Computed properties of Mg2PCl (P-4m2)

Mg2PCl was built from Co2PCl (C2; itself made from CuO by substitution) by replacing Co by Mg.

We optimised the atoms and lattice with plane-wave PBE in VASP, keeping the symmetry. For comparison we relaxed it with the machine-learned potential PET-OMat-S.

Computing times, on virtual CPUs of a shared server
Method | k-points | One run
PBE (VASP) | 13×13×6 | 2.3 min on 1 CPU
PET-OMat-S | n/a | under 1 s on 1 CPU
One run is the wall time to compute the 4-atom cell from scratch, at fixed geometry with those k-points, plus any analysis of its bands, orbitals and charges, which differs between methods.

The cell's proportions changed by 32% as it relaxed. A machine-learned potential finds that this structure, once disturbed, distorts and gains at least 421 meV per atom. The formation energy's elemental references include orthorhombic P.

Method | Formation energy (eV/atom) | Volume per atom (Å³)
PBE | −0.627 | 28.18
PET-OMat-S | −0.695 | 28.08

It has no band gap in PBE.

At 0 K, PET-OMat-S finds it unstable, with imaginary vibration at the zone centre (down to 121i cm⁻¹).

The crystal is tetragonal (P-4m2). Its primitive cell in extended XYZ format, in Å:
4
Lattice="2.8279 -2.8284 0.0509 2.8279 2.8284 0.0509 -0.1267 0 7.0444" pbc="T T T"
P 2.828 0 0.051
Cl 2.765 0 3.573
Mg 1.389 -1.414 1.435
Mg 1.313 1.414 5.661

Mg has 2 Cl at 2.91 and 2 P at 2.45 Å.